Relaxed structures: MoRu4Al3

One point defect at a time was put into MoRu4Al3: Al vacancy (site 2 of 3); Mo vacancy; Al-on-Ru antisite. The perfect cell has 32 atoms. Its lattice was held, and the atoms relaxed.

MoRu4Al3 (P4/mmm), relaxed in r2SCAN+D3(BJ):
{"group": "P4/mmm", "cell": {"a": 4.236, "c": 6.007}, "sites": [["Al", "1b", 0, 0, 0.5], ["Al", "1c", 0.5, 0.5, 0], ["Al", "1d", 0.5, 0.5, 0.5], ["Mo", "1a", 0, 0, 0], ["Ru", "4i", 0, 0.5, 0.2517]]}

A neutral Al vacancy (site 2 of 3) in MoRu4Al3 (P4/mmm), 32-atom cell, relaxed in r2SCAN:
{"group": "I4/mmm", "cell": {"a": 8.507, "c": 12.064}, "sites": [["Al", "2a", 0, 0, 0], ["Al", "4c", 0, 0.5, 0], ["Al", "4d", 0, 0.5, 0.25], ["Al", "4e", 0, 0, 0.2496], ["Al", "8f", 0.25, 0.25, 0.25], ["Mo", "8h", 0.2448, 0.2448, 0.5], ["Ru", "16n", 0, 0.2474, 0.3746], ["Ru", "16n", 0, 0.2498, 0.1251]]}

A neutral Al vacancy (site 2 of 3) in MoRu4Al3 (P4/mmm), 32-atom cell, relaxed in PBEsol:
{"group": "I4/mmm", "cell": {"a": 8.475, "c": 12.034}, "sites": [["Al", "2a", 0, 0, 0], ["Al", "4c", 0, 0.5, 0], ["Al", "4d", 0, 0.5, 0.25], ["Al", "4e", 0, 0, 0.2499], ["Al", "8f", 0.25, 0.25, 0.25], ["Mo", "8h", 0.2448, 0.2448, 0.5], ["Ru", "16n", 0, 0.2469, 0.3749], ["Ru", "16n", 0, 0.2498, 0.1251]]}

A neutral Al vacancy (site 2 of 3) in MoRu4Al3 (P4/mmm), 32-atom cell, relaxed in r2SCAN+D3(BJ):
{"group": "I4/mmm", "cell": {"a": 8.471, "c": 12.013}, "sites": [["Al", "2a", 0, 0, 0], ["Al", "4c", 0, 0.5, 0], ["Al", "4d", 0, 0.5, 0.25], ["Al", "4e", 0, 0, 0.2495], ["Al", "8f", 0.25, 0.25, 0.25], ["Mo", "8h", 0.2448, 0.2448, 0.5], ["Ru", "16n", 0, 0.2472, 0.3745], ["Ru", "16n", 0, 0.2498, 0.1252]]}

A neutral Mo vacancy in MoRu4Al3 (P4/mmm), 32-atom cell, relaxed in r2SCAN:
{"group": "I4/mmm", "cell": {"a": 8.507, "c": 12.064}, "sites": [["Al", "4d", 0, 0.5, 0.25], ["Al", "4e", 0, 0, 0.2468], ["Al", "8f", 0.25, 0.25, 0.25], ["Al", "8h", 0.2467, 0.2467, 0], ["Mo", "2b", 0, 0, 0.5], ["Mo", "4c", 0, 0.5, 0], ["Ru", "16n", 0, 0.2483, 0.3749], ["Ru", "16n", 0, 0.2503, 0.1255]]}

A neutral Mo vacancy in MoRu4Al3 (P4/mmm), 32-atom cell, relaxed in PBEsol:
{"group": "I4/mmm", "cell": {"a": 8.475, "c": 12.034}, "sites": [["Al", "4d", 0, 0.5, 0.25], ["Al", "4e", 0, 0, 0.2465], ["Al", "8f", 0.25, 0.25, 0.25], ["Al", "8h", 0.2467, 0.2467, 0], ["Mo", "2b", 0, 0, 0.5], ["Mo", "4c", 0, 0.5, 0], ["Ru", "16n", 0, 0.2482, 0.3748], ["Ru", "16n", 0, 0.2502, 0.1253]]}

A neutral Mo vacancy in MoRu4Al3 (P4/mmm), 32-atom cell, relaxed in r2SCAN+D3(BJ):
{"group": "I4/mmm", "cell": {"a": 8.471, "c": 12.013}, "sites": [["Al", "4d", 0, 0.5, 0.25], ["Al", "4e", 0, 0, 0.2469], ["Al", "8f", 0.25, 0.25, 0.25], ["Al", "8h", 0.2467, 0.2467, 0], ["Mo", "2b", 0, 0, 0.5], ["Mo", "4c", 0, 0.5, 0], ["Ru", "16n", 0, 0.2483, 0.3747], ["Ru", "16n", 0, 0.2497, 0.1254]]}

A neutral Al-on-Ru antisite in MoRu4Al3 (P4/mmm), 32-atom cell, relaxed in r2SCAN:
32
Lattice="0 8.507 0 -8.507 0 0 4.2535 4.2535 6.0318" pbc="T T T"
Mo -4.254 4.278 0.007
Al -6.369 6.38 0.001
Al -2.138 6.38 0.001
Mo -4.254 8.482 0.007
Ru -4.254 2.127 1.502
Ru -6.418 4.223 1.5
Ru -2.089 4.223 1.5
Ru -4.254 6.38 1.53
Ru 0 6.38 1.52
Ru -6.418 8.537 1.5
Ru -2.089 8.537 1.5
Al 0 2.127 1.601
Al -4.254 4.245 3.009
Al 0 4.33 3.047
Al -2.118 6.38 3.014
Al 2.118 6.38 3.014
Al 0 8.431 3.047
Al -4.254 8.516 3.009
Al -6.289 10.634 3.063
Al -2.218 10.634 3.063
Ru 0 10.634 4.429
Ru -2.114 4.246 4.501
Ru 2.114 4.246 4.501
Ru -4.254 6.38 4.547
Ru 0 6.38 4.53
Ru -2.114 8.515 4.501
Ru 2.114 8.515 4.501
Ru -4.254 10.634 4.557
Mo -4.254 4.253 6.017
Al -2.092 6.38 5.986
Al 2.092 6.38 5.986
Mo -4.254 8.507 6.017

A neutral Al-on-Ru antisite in MoRu4Al3 (P4/mmm), 32-atom cell, relaxed in PBEsol:
32
Lattice="0 8.4754 0 -8.4754 0 0 4.2377 4.2377 6.0171" pbc="T T T"
Mo -4.238 4.266 0.008
Al -6.344 6.357 0.002
Al -2.131 6.357 0.002
Mo -4.238 8.447 0.008
Ru -4.238 2.119 1.498
Ru -6.393 4.208 1.498
Ru -2.083 4.208 1.498
Ru -4.238 6.357 1.53
Ru 0 6.357 1.517
Ru -6.393 8.505 1.498
Ru -2.083 8.505 1.498
Al 0 2.119 1.587
Al -4.238 4.23 3.001
Al 0 4.313 3.04
Al -2.111 6.357 3.007
Al 2.111 6.357 3.007
Al 0 8.4 3.04
Al -4.238 8.483 3.001
Al -6.267 10.594 3.053
Al -2.209 10.594 3.053
Ru 0 10.594 4.417
Ru -2.106 4.229 4.49
Ru 2.106 4.229 4.49
Ru -4.238 6.357 4.537
Ru 0 6.357 4.519
Ru -2.106 8.484 4.49
Ru 2.106 8.484 4.49
Ru -4.238 10.594 4.545
Mo -4.238 4.233 6.001
Al -2.081 6.357 5.971
Al 2.081 6.357 5.971
Mo -4.238 8.48 6.001

A neutral Al-on-Ru antisite in MoRu4Al3 (P4/mmm), 32-atom cell, relaxed in r2SCAN+D3(BJ):
32
Lattice="0 8.4711 0 -8.4711 0 0 4.2356 4.2356 6.0067" pbc="T T T"
Mo -4.236 4.26 0.007
Al -6.342 6.353 0.001
Al -2.129 6.353 0.001
Mo -4.236 8.447 0.007
Ru -4.236 2.118 1.497
Ru -6.391 4.205 1.497
Ru -2.081 4.205 1.497
Ru -4.236 6.353 1.526
Ru 0 6.353 1.515
Ru -6.391 8.501 1.497
Ru -2.081 8.501 1.497
Al 0 2.118 1.595
Al -4.236 4.227 2.996
Al 0 4.31 3.032
Al -2.109 6.353 3.001
Al 2.109 6.353 3.001
Al 0 8.397 3.032
Al -4.236 8.48 2.996
Al -6.264 10.589 3.049
Al -2.207 10.589 3.049
Ru 0 10.589 4.409
Ru -2.105 4.228 4.481
Ru 2.105 4.228 4.481
Ru -4.236 6.353 4.525
Ru 0 6.353 4.509
Ru -2.105 8.479 4.481
Ru 2.105 8.479 4.481
Ru -4.236 10.589 4.536
Mo -4.236 4.236 5.993
Al -2.085 6.353 5.963
Al 2.085 6.353 5.963
Mo -4.236 8.47 5.993
